Relaxed structures: InVO4

In InVO4, one In atom in 4 was replaced by Ca or Rh. All runs used one cell of 24 atoms, in which the atoms and the lattice relaxed.

Ca substituting for In in InVO4 (P2/c), 1 in 4, spin-polarized, relaxed in r2SCAN (VASP):
24
Lattice="-4.5164 0 -5.0245 5.0344 0 -5.0843 4.7754 -5.5969 -0.0299" pbc="T T T"
V 2.841 -3.893 -8.86
In 0.385 -1.165 -8.909
O 4.003 -4.982 -8.257
O 3.858 -2.319 -7.786
O 1.839 -3.383 -7.36
O 1.605 -0.666 -7.161
V 2.682 -1.752 -6.44
Ca 5.099 -4.287 -6.348
O 3.83 -0.675 -5.686
O -0.957 -0.666 -5.475
O -1.192 -3.383 -5.276
O 3.604 -3.18 -5.058
O 1.489 -2.272 -5.065
O 6.341 -2.319 -4.91
O 1.434 -4.956 -4.552
O 6.195 -4.982 -4.439
V 2.582 -3.904 -3.806
In 0.263 -1.165 -3.727
O 3.729 -4.956 -3.059
O 1.56 -3.18 -2.553
O 3.675 -2.272 -2.546
O 1.334 -0.675 -1.926
In 4.84 -4.376 -1.294
V 2.482 -1.752 -1.172

Ca substituting for In in InVO4 (P2/c), 1 in 4, spin-polarized, relaxed in PBEsol (GPAW):
24
Lattice="-4.5106 0 -4.9939 5.0207 0 -5.047 4.7657 -5.6032 -0.0265" pbc="T T T"
V 2.829 -3.896 -8.799
In 0.409 -1.152 -8.836
O 3.994 -4.979 -8.204
O 3.834 -2.323 -7.738
O 1.818 -3.378 -7.294
O 1.588 -0.684 -7.069
V 2.684 -1.76 -6.361
Ca 5.085 -4.312 -6.302
O 3.84 -0.672 -5.636
O -0.951 -0.684 -5.482
O -1.181 -3.378 -5.257
O 3.598 -3.201 -5.075
O 1.511 -2.28 -4.954
O 6.335 -2.323 -4.866
O 1.425 -4.951 -4.503
O 6.175 -4.979 -4.4
V 2.574 -3.866 -3.779
In 0.229 -1.152 -3.715
O 3.723 -4.951 -3.055
O 3.637 -2.28 -2.603
O 1.55 -3.201 -2.482
O 1.308 -0.672 -1.921
In 4.829 -4.408 -1.282
V 2.465 -1.76 -1.196

Rh substituting for In in InVO4 (P2/c), 1 in 4, relaxed in r2SCAN (VASP):
24
Lattice="-4.4752 0 -4.9734 4.8463 0 -4.9024 4.6607 -5.5993 0.0355" pbc="T T T"
V 2.655 -3.772 -8.624
In 0.309 -1.082 -8.576
O 3.79 -4.841 -7.819
O 3.584 -2.202 -7.648
O 1.571 -3.296 -7.201
O 1.434 -0.645 -6.815
V 2.628 -1.83 -6.165
Rh 4.893 -4.716 -6.137
O -0.97 -0.645 -5.529
O 3.713 -0.69 -5.425
O 3.551 -3.421 -5.26
O -1.107 -3.296 -5.144
O 1.577 -2.289 -4.686
O 6.201 -2.202 -4.626
O 5.995 -4.841 -4.454
O 1.309 -4.906 -4.352
In 0.155 -1.082 -3.769
V 2.47 -3.796 -3.686
O 3.63 -4.906 -3.019
O 3.362 -2.289 -2.685
O 1.388 -3.421 -2.111
O 1.226 -0.69 -1.946
In 4.707 -4.501 -1.199
V 2.311 -1.83 -1.207

Rh substituting for In in InVO4 (P2/c), 1 in 4, relaxed in PBEsol (GPAW):
24
Lattice="-4.4641 0 -4.9714 4.8251 0 -4.8922 4.6446 -5.5982 0.0396" pbc="T T T"
V 2.638 -3.777 -8.611
In 0.298 -1.084 -8.566
O 3.774 -4.838 -7.793
O 3.567 -2.207 -7.641
O 1.551 -3.288 -7.19
O 1.421 -0.632 -6.809
V 2.614 -1.825 -6.157
Rh 4.87 -4.717 -6.125
O -0.97 -0.632 -5.52
O 3.699 -0.684 -5.414
O 3.536 -3.428 -5.261
O -1.099 -3.288 -5.139
O 1.568 -2.292 -4.678
O 6.174 -2.207 -4.609
O 5.967 -4.838 -4.457
O 1.293 -4.912 -4.344
In 0.154 -1.084 -3.764
V 2.458 -3.804 -3.679
O 3.623 -4.912 -3.015
O 3.348 -2.292 -2.68
O 1.379 -3.428 -2.097
O 1.216 -0.684 -1.944
In 4.69 -4.501 -1.193
V 2.302 -1.825 -1.201

Rh substituting for In in InVO4 (P2/c), 1 in 4, relaxed in HSE06 (VASP):
24
Lattice="-4.4677 0 -4.9446 4.8375 0 -4.8735 4.6526 -5.5872 0.0356" pbc="T T T"
V 2.65 -3.783 -8.573
In 0.315 -1.098 -8.517
O 3.777 -4.828 -7.782
O 3.568 -2.19 -7.591
O 1.575 -3.296 -7.172
O 1.436 -0.652 -6.77
Rh 4.884 -4.707 -6.101
V 2.635 -1.813 -6.123
O -0.974 -0.652 -5.503
O 3.707 -0.695 -5.394
O 3.539 -3.408 -5.222
O -1.112 -3.296 -5.101
O 1.577 -2.281 -4.665
O 6.199 -2.19 -4.61
O 5.991 -4.828 -4.419
O 1.316 -4.884 -4.324
In 0.148 -1.098 -3.755
V 2.465 -3.797 -3.664
O 3.614 -4.884 -3.004
O 3.353 -2.281 -2.663
O 1.391 -3.408 -2.106
O 1.223 -0.695 -1.934
In 4.699 -4.468 -1.192
V 2.295 -1.813 -1.205
